Relaxed structures: SiO2

In SiO2, one O atom in 32 (site 1 of 3) was replaced by H or S. All runs used one cell of 48 atoms, in which the atoms and the lattice relaxed.

SiO2 (Ama2), relaxed in r2SCAN+rVV10:
{"group": "Ama2", "cell": {"a": 8.229, "b": 8.719, "c": 4.907}, "sites": [["O", "4a", 0, 0, 0.8888], ["O", "4b", 0.25, 0.1546, 0.0949], ["O", "8c", 0.0469, 0.2881, 0.7583], ["Si", "8c", 0.0628, 0.1639, 0]]}

H substituting for O (site 1 of 3) in SiO2 (Ama2), 1 in 32, spin-polarized, relaxed in HSE06:
{"group": "C2", "cell": {"a": 16.777, "b": 10.063, "c": 12.154, "beta": 132.81}, "sites": [["H", "2a", 0, 0.4626, 0], ["O", "2a", 0, 0.9714, 0], ["O", "2b", 0, 0.2125, 0.5], ["O", "2b", 0, 0.6994, 0.5], ["O", "4c", 0.0471, 0.7785, 0.343], ["O", "4c", 0.048, "7/24", 0.343], ["O", "4c", 0.0922, 0.6301, 0.2141], ["O", "4c", 0.0994, 0.1373, 0.2251], ["O", "4c", 0.1084, 0.1207, 0.7712], ["O", "4c", 0.12, 0.6216, 0.7789], ["O", "4c", 0.1248, 0.8716, 0.7189], ["O", "4c", 0.1324, 0.3705, 0.7305], ["O", "4c", 0.152, 0.883, 0.2751], ["O", "4c", 0.1712, 0.385, 0.3006], ["O", "4c", 0.2059, 0.0339, 0.1591], ["O", "4c", 0.2213, 0.5425, 0.1803], ["O", "4c", 0.2478, 0.9585, 0.9949], ["O", "4c", 0.2498, 0.7065, 0.4913], ["Si", "4c", 0.0482, 0.2493, 0.6645], ["Si", "4c", 0.0494, 0.7425, 0.6638], ["Si", "4c", 0.1143, 0.0061, 0.1648], ["Si", "4c", 0.1258, 0.4992, 0.1756], ["Si", "4c", 0.1351, 0.7499, 0.3307], ["Si", "4c", 0.142, 0.2545, 0.3442], ["Si", "4c", 0.1898, 0.9982, 0.8264], ["Si", "4c", 0.1998, 0.4963, 0.8386]]}

H substituting for O (site 1 of 3) in SiO2 (Ama2), 1 in 32, spin-polarized, relaxed in PBEsol:
{"group": "C2", "cell": {"a": 16.745, "b": 10.002, "c": 12.132, "beta": 132.82}, "sites": [["H", "2a", 0, 0.4597, 0], ["O", "2a", 0, 0.9667, 0], ["O", "2b", 0, 0.2045, 0.5], ["O", "2b", 0, 0.6921, 0.5], ["O", "4c", 0.048, 0.2962, 0.3443], ["O", "4c", 0.0484, 0.7833, 0.3455], ["O", "4c", 0.0881, 0.6321, 0.2095], ["O", "4c", 0.0956, 0.1406, 0.2205], ["O", "4c", 0.1077, 0.1195, 0.7751], ["O", "4c", 0.1183, 0.6203, 0.7824], ["O", "4c", 0.1257, 0.8703, 0.715], ["O", "4c", 0.1337, 0.3692, 0.7265], ["O", "4c", 0.1564, 0.8854, 0.2798], ["O", "4c", 0.1757, 0.3878, 0.3069], ["O", "4c", 0.2055, 0.0393, 0.1571], ["O", "4c", 0.2206, 0.5471, 0.1787], ["O", "4c", 0.2482, 0.9512, 0.995], ["O", "4c", 0.2496, 0.2013, 0.5091], ["Si", "4c", 0.0484, 0.2478, 0.6643], ["Si", "4c", 0.0489, 0.7413, 0.6632], ["Si", "4c", 0.1144, 0.0076, 0.1644], ["Si", "4c", 0.1257, 0.4999, 0.1756], ["Si", "4c", 0.1355, 0.7509, 0.3311], ["Si", "4c", 0.1421, 0.2558, 0.3452], ["Si", "4c", 0.1901, 0.9969, 0.8267], ["Si", "4c", 0.1996, 0.4952, 0.8389]]}

H substituting for O (site 1 of 3) in SiO2 (Ama2), 1 in 32, spin-polarized, relaxed in r2SCAN:
{"group": "C2", "cell": {"a": 16.676, "b": 9.934, "c": 12.054, "beta": 132.79}, "sites": [["H", "2a", 0, 0.4593, 0], ["O", "2a", 0, 0.9644, 0], ["O", "2b", 0, 0.2042, 0.5], ["O", "2b", 0, 0.6909, 0.5], ["O", "4c", 0.048, 0.7837, 0.3449], ["O", "4c", 0.0496, 0.2968, 0.3461], ["O", "4c", 0.0877, 0.6309, 0.2093], ["O", "4c", 0.095, 0.1394, 0.22], ["O", "4c", 0.1069, 0.1202, 0.7757], ["O", "4c", 0.1195, 0.6218, 0.7841], ["O", "4c", 0.1248, 0.8717, 0.7128], ["O", "4c", 0.1326, 0.3702, 0.7261], ["O", "4c", 0.1574, 0.8842, 0.2802], ["O", "4c", 0.1755, 0.3868, 0.3047], ["O", "4c", 0.205, 0.0389, 0.156], ["O", "4c", 0.2224, 0.5499, 0.181], ["O", "4c", 0.2483, 0.9507, 0.9942], ["O", "4c", 0.2497, 0.7003, 0.4917], ["Si", "4c", 0.0475, 0.2484, 0.6639], ["Si", "4c", 0.049, 0.7417, 0.6632], ["Si", "4c", 0.1144, 0.0065, 0.1641], ["Si", "4c", 0.1265, 0.5003, 0.1748], ["Si", "4c", 0.1353, 0.7501, 0.3311], ["Si", "4c", 0.1425, 0.2553, 0.3448], ["Si", "4c", 0.1892, 0.9979, 0.8256], ["Si", "4c", 0.1998, 0.4955, 0.8396]]}

H substituting for O (site 1 of 3) in SiO2 (Ama2), 1 in 32, spin-polarized, relaxed in r2SCAN+rVV10:
{"group": "C2", "cell": {"a": 16.566, "b": 9.79, "c": 11.938, "beta": 132.83}, "sites": [["H", "2a", 0, 0.4553, 0], ["O", "2a", 0, 0.9582, 0], ["O", "2b", 0, 0.1954, 0.5], ["O", "2b", 0, 0.6821, 0.5], ["O", "4c", 0.0492, 0.7875, 0.3476], ["O", "4c", 0.0501, 0.3015, 0.3483], ["O", "4c", 0.0844, 0.6337, 0.2043], ["O", "4c", 0.0907, 0.1432, 0.2141], ["O", "4c", 0.1062, 0.1192, 0.78], ["O", "4c", 0.119, 0.621, 0.7887], ["O", "4c", 0.1246, 0.8707, 0.7075], ["O", "4c", 0.1333, 0.3692, 0.7216], ["O", "4c", 0.1621, 0.8875, 0.2862], ["O", "4c", 0.179, 0.3901, 0.3092], ["O", "4c", 0.204, 0.0437, 0.1531], ["O", "4c", 0.2226, 0.5551, 0.1796], ["O", "4c", 0.2482, 0.9422, 0.9938], ["O", "4c", 0.2499, 0.1954, 0.5077], ["Si", "4c", 0.0473, 0.247, 0.6635], ["Si", "4c", 0.0485, 0.7399, 0.6625], ["Si", "4c", 0.1143, 0.0078, 0.1634], ["Si", "4c", 0.1269, 0.5018, 0.174], ["Si", "4c", 0.1359, 0.7511, 0.332], ["Si", "4c", 0.1423, 0.2569, 0.345], ["Si", "4c", 0.1888, 0.9966, 0.8254], ["Si", "4c", 0.2001, 0.494, 0.8404]]}

S substituting for O (site 1 of 3) in SiO2 (Ama2), 1 in 32, relaxed in HSE06:
{"group": "C2", "cell": {"a": 16.687, "b": 10.058, "c": 12.2, "beta": 132.51}, "sites": [["O", "2a", 0, 0.9989, 0], ["O", "2b", 0, 0.2105, 0.5], ["O", "2b", 0, 0.7065, 0.5], ["O", "4c", 0.0445, 0.7871, 0.3395], ["O", "4c", 0.0489, 0.2864, 0.3453], ["O", "4c", 0.0833, 0.6311, 0.2065], ["O", "4c", 0.1101, 0.116, 0.7688], ["O", "4c", 0.1126, 0.6176, 0.7717], ["O", "4c", 0.1172, 0.1425, 0.2436], ["O", "4c", 0.1331, 0.3667, 0.7327], ["O", "4c", 0.1333, 0.8668, 0.7263], ["O", "4c", 0.1436, 0.8836, 0.2585], ["O", "4c", 0.1796, 0.3947, 0.3213], ["O", "4c", 0.2081, 0.035, 0.1561], ["O", "4c", 0.2161, 0.5419, 0.1799], ["O", "4c", 0.2453, 0.7123, 0.4769], ["O", "4c", 0.2455, 0.4611, 0.0027], ["S", "2a", 0, 0.3837, 0], ["Si", "4c", 0.0487, 0.2451, 0.6641], ["Si", "4c", 0.0504, 0.7445, 0.6644], ["Si", "4c", 0.1169, 0.0152, 0.1643], ["Si", "4c", 0.1261, 0.4985, 0.1859], ["Si", "4c", 0.1287, 0.7546, 0.3202], ["Si", "4c", 0.1495, 0.2584, 0.3574], ["Si", "4c", 0.1954, 0.9966, 0.8287], ["Si", "4c", 0.1958, 0.4949, 0.8379]]}

S substituting for O (site 1 of 3) in SiO2 (Ama2), 1 in 32, relaxed in PBEsol:
{"group": "C2", "cell": {"a": 16.634, "b": 9.994, "c": 12.176, "beta": 132.51}, "sites": [["O", "2a", 0, 0.9855, 0], ["O", "2b", 0, 0.2039, 0.5], ["O", "2b", 0, 0.7007, 0.5], ["O", "4c", 0.046, 0.7926, 0.3418], ["O", "4c", 0.0491, 0.2937, 0.347], ["O", "4c", 0.0808, 0.631, 0.2053], ["O", "4c", 0.1081, 0.1421, 0.2359], ["O", "4c", 0.1098, 0.1173, 0.7733], ["O", "4c", 0.1115, 0.6184, 0.7755], ["O", "4c", 0.1335, 0.8678, 0.7223], ["O", "4c", 0.1346, 0.3677, 0.7282], ["O", "4c", 0.1519, 0.8832, 0.2667], ["O", "4c", 0.183, 0.3938, 0.3223], ["O", "4c", 0.2076, 0.0427, 0.1554], ["O", "4c", 0.2149, 0.5471, 0.1769], ["O", "4c", 0.2462, 0.455, 0.0024], ["O", "4c", 0.2463, 0.705, 0.4803], ["S", "2a", 0, 0.3802, 0], ["Si", "4c", 0.0489, 0.2458, 0.6638], ["Si", "4c", 0.0498, 0.7448, 0.6638], ["Si", "4c", 0.1166, 0.0136, 0.1643], ["Si", "4c", 0.1256, 0.4986, 0.1845], ["Si", "4c", 0.1307, 0.7539, 0.3232], ["Si", "4c", 0.148, 0.2582, 0.3554], ["Si", "4c", 0.1955, 0.997, 0.8296], ["Si", "4c", 0.1962, 0.4957, 0.8377]]}

S substituting for O (site 1 of 3) in SiO2 (Ama2), 1 in 32, relaxed in r2SCAN:
{"group": "C2", "cell": {"a": 16.548, "b": 9.951, "c": 12.132, "beta": 132.39}, "sites": [["O", "2a", 0, 0.9899, 0], ["O", "2b", 0, 0.2047, 0.5], ["O", "2b", 0, 0.7019, 0.5], ["O", "4c", 0.0467, 0.7923, 0.3422], ["O", "4c", 0.0488, 0.2948, 0.3471], ["O", "4c", 0.0807, 0.6292, 0.2058], ["O", "4c", 0.1095, 0.1402, 0.2401], ["O", "4c", 0.1098, 0.1177, 0.7728], ["O", "4c", 0.1106, 0.6181, 0.7744], ["O", "4c", 0.1333, 0.8678, 0.7233], ["O", "4c", 0.1353, 0.3679, 0.7287], ["O", "4c", 0.1505, 0.8814, 0.2625], ["O", "4c", 0.1832, 0.3924, 0.3222], ["O", "4c", 0.208, 0.0446, 0.1562], ["O", "4c", 0.2147, 0.5462, 0.1765], ["O", "4c", 0.2465, 0.4562, 0.0022], ["O", "4c", 0.2466, 0.7061, 0.4783], ["S", "2a", 0, 0.3792, 0], ["Si", "4c", 0.0492, 0.2464, 0.6637], ["Si", "4c", 0.0493, 0.745, 0.6636], ["Si", "4c", 0.1166, 0.0144, 0.1644], ["Si", "4c", 0.126, 0.4974, 0.185], ["Si", "4c", 0.1304, 0.7534, 0.3218], ["Si", "4c", 0.1483, 0.2579, 0.3571], ["Si", "4c", 0.1953, 0.9971, 0.83], ["Si", "4c", 0.1961, 0.4964, 0.8374]]}

S substituting for O (site 1 of 3) in SiO2 (Ama2), 1 in 32, relaxed in r2SCAN+rVV10:
{"group": "C2", "cell": {"a": 16.404, "b": 9.821, "c": 12.04, "beta": 132.32}, "sites": [["O", "2a", 0, 0.9798, 0], ["O", "2b", 0, 0.1986, 0.5], ["O", "2b", 0, 0.6965, 0.5], ["O", "4c", 0.0482, 0.7973, 0.3444], ["O", "4c", 0.0497, 0.3012, 0.35], ["O", "4c", 0.0779, 0.6285, 0.2043], ["O", "4c", 0.1024, 0.1388, 0.2356], ["O", "4c", 0.1098, 0.1196, 0.7772], ["O", "4c", 0.1102, 0.6193, 0.7782], ["O", "4c", 0.1332, 0.8693, 0.7194], ["O", "4c", 0.1361, 0.3695, 0.7242], ["O", "4c", 0.1571, 0.8805, 0.2681], ["O", "4c", 0.1861, 0.391, 0.323], ["O", "4c", 0.2071, 0.0517, 0.1552], ["O", "4c", 0.2131, 0.5505, 0.1729], ["O", "4c", 0.2471, 0.6995, 0.4802], ["O", "4c", 0.2475, 0.4507, 0.0019], ["S", "2a", 0, 0.3748, 0], ["Si", "4c", 0.0487, 0.7455, 0.663], ["Si", "4c", 0.0493, 0.2473, 0.6631], ["Si", "4c", 0.1163, 0.0133, 0.1643], ["Si", "4c", 0.1256, 0.497, 0.1838], ["Si", "4c", 0.1317, 0.7527, 0.3236], ["Si", "4c", 0.1476, 0.2573, 0.3566], ["Si", "4c", 0.1955, 0.9977, 0.831], ["Si", "4c", 0.1967, 0.4974, 0.8374]]}
